Tetragonal MgMnSb2 from first principles

The starting structure is that of CaMnBi2 (Cmme), with Bi replaced by Sb and Ca replaced by Mg.

VASP relaxed the cell in PBEsol, with PBE PAW potentials (Mg, Mn_pv, Sb), a 520 eV cutoff, Gaussian smearing of 0.1 eV. That geometry also served for r2SCAN (VASP). A copy was also relaxed with the machine-learned potential PET-OMat-S.

Computing times, on virtual CPUs of a shared server
Method | k-points | One run
PBEsol (VASP) | 10×10×4 | 5.6 min on 2 CPUs
r2SCAN (VASP) | 10×10×4 | 9 min on 4 CPUs
PET-OMat-S | n/a | under 1 s on 1 CPU
One run is the wall time to compute the 8-atom cell from scratch, at fixed geometry with those k-points, plus any analysis of its bands, orbitals and charges, which differs between methods.

A machine-learned potential finds that this structure, once disturbed, distorts and gains at least 98 meV per atom. The density of states is a broadened average over interpolated bands, and can be 20% or more from the value at the Fermi level itself. The formation energy's elemental references include antiferromagnetic fcc Mn. Bulk MgMnSb2 was computed with one antiparallel order, which can lower its symmetry. At its relaxed geometry under PBEsol, the parallel order ends about 85 meV per magnetic atom higher, and no other order was tried.

The crystal is tetragonal (P4/nmm). Its primitive cell in JSON:
{"lattice_angstrom": [[2.9815, -2.9815, 0.0], [2.9815, 2.9815, 0.0], [0.0, 0.0, 9.7163]], "species": ["Mg", "Mg", "Mn", "Mn", "Sb", "Sb", "Sb", "Sb"], "fractional": [[0.25, 0.75, 0.2602], [0.75, 0.25, 0.7398], [0.25, 0.25, 0.5], [0.75, 0.75, 0.5], [0.25, 0.25, 0.0], [0.75, 0.75, 0.0], [0.25, 0.75, 0.666], [0.75, 0.25, 0.334]]}

Formation energy (eV/atom): PBEsol gives −0.023, PET-OMat-S gives −0.002
Volume per atom (Å³): PBEsol gives 21.59, PET-OMat-S gives 22.09
Density of states at E_F (states/eV per atom): PBEsol gives 0.54, r2SCAN gives 0.38

It has no band gap in PBEsol, and the states at the Fermi level are mainly Mn d and Sb p.

At 0 K, PET-OMat-S finds it unstable, with imaginary vibration at the zone centre (down to 54i cm⁻¹).